Computed properties of Ni10Zn3Si3 (Amm2)

The starting structure is that of Ni5Al3 (Cmmm), with Al replaced by equal parts of Zn and Si in one ordered arrangement.

Structure relaxed by PBEsol in the program VASP. Relaxed separately: the machine-learned potential MACE-MPA-0.

Computing times, on virtual CPUs of a shared server
Method | k-points | One run
PBEsol (VASP) | 5×7×7 | 3.4 min on 4 CPUs
r2SCAN (VASP) | 5×7×7 | 3.5 min on 16 CPUs
MACE-MPA-0 | n/a | under 1 s on 1 CPU
One run is the wall time to compute the 16-atom cell from scratch, at fixed geometry with those k-points, plus any analysis of its bands, orbitals and charges, which differs between methods.

The density of states is a broadened average over interpolated bands, and can be 20% or more from the value at the Fermi level itself. The properties listed below are for a state with no moment on Ni.

data_Ni10Zn3Si3
_symmetry_space_group_name_H-M 'Amm2'
_symmetry_Int_Tables_number 38
_cell_length_a 7.365
_cell_length_b 6.361
_cell_length_c 7.463
_cell_angle_alpha 90
_cell_angle_beta 90
_cell_angle_gamma 90
loop_
_atom_site_label
_atom_site_fract_x
_atom_site_fract_y
_atom_site_fract_z
Si1 0.2471 0 0.489
Si2 0.5 0 0.7966
Ni1 0.2542 0 0.0032
Ni2 0.2581 0.2635 0.2476
Ni3 0.5 0.2913 0.0025
Ni4 0 0.2848 0.0002
Zn1 0.5 0 0.2211
Zn2 0 0 0.7818
Zn3 0 0 0.2205

At 0 K, MACE-MPA-0 finds no imaginary vibration in a supercell of 64 atoms.

Property | PBEsol | MACE-MPA-0
Formation energy (eV/atom) | −0.430 | −0.366
Volume per atom (Å³) | 10.93 | 11.36
Bulk modulus (GPa) | n/a | 166
Density of states within 0.4 eV of E_F (states/eV per atom) | 0.51 | n/a

It has no band gap in PBEsol, and the states at the Fermi level are mainly Ni d. RPBE in the program GPAW has no result, as it didn't converge within the allowed steps.